Relaxed structures: CaZrAg2Pb2

Hydrostatic pressure was applied to CaZrAg2Pb2. The atoms and the lattice relaxed at each pressure.

CaZrAg2Pb2 (P-62m), at 2 GPa, relaxed in PBE:
{"group": "P-62m", "cell": {"a": 7.282, "c": 9.257}, "sites": [["Ag", "6i", 0, 0.239, 0.246], ["Ca", "3g", 0, 0.5638, 0.5], ["Pb", "1a", 0, 0, 0], ["Pb", "1b", 0, 0, 0.5], ["Pb", "4h", "1/3", "2/3", 0.2374], ["Zr", "3f", 0, 0.5375, 0]]}

CaZrAg2Pb2 (P-62m), at 4 GPa, relaxed in PBE:
{"group": "P-62m", "cell": {"a": 7.222, "c": 9.167}, "sites": [["Ag", "6i", 0, 0.2392, 0.2463], ["Ca", "3g", 0, 0.564, 0.5], ["Pb", "1a", 0, 0, 0], ["Pb", "1b", 0, 0, 0.5], ["Pb", "4h", "1/3", "2/3", 0.2385], ["Zr", "3f", 0, 0.5399, 0]]}

CaZrAg2Pb2 (P-62m), at 6 GPa, relaxed in PBE:
{"group": "P-62m", "cell": {"a": 7.17, "c": 9.088}, "sites": [["Ag", "6i", 0, 0.2394, 0.2465], ["Ca", "3g", 0, 0.5642, 0.5], ["Pb", "1a", 0, 0, 0], ["Pb", "1b", 0, 0, 0.5], ["Pb", "4h", "1/3", "2/3", 0.2395], ["Zr", "3f", 0, 0.5419, 0]]}
